Relaxed structures: WO3

A uniaxial stress strained WO3 along [001]. Positive strain is tensile. The atoms and the rest of the lattice relaxed, so that the only stress is the imposed one.

WO3 (Pm-3m), relaxed in vdW-DF-cx (SIESTA):
{"group": "Pm-3m", "cell": {"a": 3.818}, "sites": [["O", "3d", 0, 0, 0.5], ["W", "1a", 0, 0, 0]]}

WO3 (Pm-3m), -1.5% uniaxial strain along [001], relaxed in PBEsol (VASP):
{"group": "P4/mmm", "cell": {"a": 3.812, "c": 3.751}, "sites": [["O", "1b", 0, 0, 0.5], ["O", "2f", 0, 0.5, 0], ["W", "1a", 0, 0, 0]]}

WO3 (Pm-3m), -1.5% uniaxial strain along [001], relaxed in vdW-DF-cx (SIESTA):
{"group": "P4/mmm", "cell": {"a": 3.821, "c": 3.761}, "sites": [["O", "1b", 0, 0, 0.5], ["O", "2f", 0, 0.5, 0], ["W", "1a", 0, 0, 0]]}

WO3 (Pm-3m), -3% uniaxial strain along [001], relaxed in PBEsol (VASP):
{"group": "P4/mmm", "cell": {"a": 3.816, "c": 3.694}, "sites": [["O", "1b", 0, 0, 0.5], ["O", "2f", 0, 0.5, 0], ["W", "1a", 0, 0, 0]]}

WO3 (Pm-3m), -3% uniaxial strain along [001], relaxed in vdW-DF-cx (SIESTA):
{"group": "P4/mmm", "cell": {"a": 3.825, "c": 3.703}, "sites": [["O", "1b", 0, 0, 0.5], ["O", "2f", 0, 0.5, 0], ["W", "1a", 0, 0, 0]]}

WO3 (Pm-3m), -4.5% uniaxial strain along [001], relaxed in PBEsol (VASP):
{"group": "P4/mmm", "cell": {"a": 3.821, "c": 3.637}, "sites": [["O", "1b", 0, 0, 0.5], ["O", "2f", 0, 0.5, 0], ["W", "1a", 0, 0, 0]]}

WO3 (Pm-3m), -4.5% uniaxial strain along [001], relaxed in PBE (Quantum ESPRESSO):
{"group": "P4/mmm", "cell": {"a": 3.837, "c": 3.652}, "sites": [["O", "1b", 0, 0, 0.5], ["O", "2f", 0, 0.5, 0], ["W", "1a", 0, 0, 0]]}

WO3 (Pm-3m), -4.5% uniaxial strain along [001], relaxed in r2SCAN (GPAW):
{"group": "P4/mmm", "cell": {"a": 3.808, "c": 3.624}, "sites": [["O", "1b", 0, 0, 0.5], ["O", "2f", 0, 0.5, 0], ["W", "1a", 0, 0, 0]]}

WO3 (Pm-3m), -4.5% uniaxial strain along [001], relaxed in vdW-DF-cx (SIESTA):
{"group": "P4/mmm", "cell": {"a": 3.829, "c": 3.646}, "sites": [["O", "1b", 0, 0, 0.5], ["O", "2f", 0, 0.5, 0], ["W", "1a", 0, 0, 0]]}

WO3 (Pm-3m), -4.5% uniaxial strain along [001], other dimensions held, relaxed in PBEsol (VASP):
{"group": "P4/mmm", "cell": {"a": 3.808, "c": 3.637}, "sites": [["O", "1b", 0, 0, 0.5], ["O", "2f", 0, 0.5, 0], ["W", "1a", 0, 0, 0]]}

WO3 (Pm-3m), -4.5% uniaxial strain along [001], other dimensions held, relaxed in vdW-DF-cx (SIESTA):
{"group": "P4/mmm", "cell": {"a": 3.818, "c": 3.646}, "sites": [["O", "1b", 0, 0, 0.5], ["O", "2f", 0, 0.5, 0], ["W", "1a", 0, 0, 0]]}
